Crystal record: LiScVS4 (P2/m)

LiScVS4 was built from LiScNbS4 (P2/m; itself made from LiZr2S4 by substitution) by replacing Nb by V.

We optimised the atoms and lattice with plane-wave PBEsol in VASP, keeping the symmetry. For comparison we relaxed it with the machine-learned potential SevenNet-l3i5.

Computing times, on virtual CPUs of a shared server
Method | k-points | One run
PBEsol (VASP) | 6×10×6 | 3.6 min on 4 CPUs
SevenNet-l3i5 | n/a | under 1 s on 1 CPU
One run is the wall time to compute the 7-atom cell from scratch, at fixed geometry with those k-points, plus any analysis of its bands, orbitals and charges, which differs between methods.

The density of states is a broadened average over interpolated bands, and can be 20% or more from the value at the Fermi level itself. The formation energy's elemental references include the S8 molecule. The spins were started parallel, and another order may lie lower.

data_LiScVS4
_symmetry_space_group_name_H-M 'P2/m'
_symmetry_Int_Tables_number 10
_cell_length_a 5.95
_cell_length_b 3.46
_cell_length_c 6.284
_cell_angle_alpha 90
_cell_angle_beta 107.63
_cell_angle_gamma 90
loop_
_atom_site_label
_atom_site_fract_x
_atom_site_fract_y
_atom_site_fract_z
Li1 0.5 0 0.5
S1 0.2237 0.5 0.2349
S2 0.2347 0 0.7585
Sc1 0.5 0.5 0
V1 0 0 0

Property | PBEsol | SevenNet-l3i5
Formation energy (eV/atom) | −1.308 | −1.267
Spin moment per atom (μB) | 0.14 | n/a
Volume per atom (Å³) | 17.62 | 19.08
Bulk modulus (GPa) | n/a | 35
Density of states at E_F (states/eV per atom) | 0.54 | n/a

It has no band gap in PBEsol, and the states at the Fermi level are mainly V d. Local-orbital PBE in the program CP2K has no result, as it didn't converge within the allowed steps.

At 0 K, SevenNet-l3i5 finds it unstable, with imaginary vibration at the zone centre (down to 52i cm⁻¹).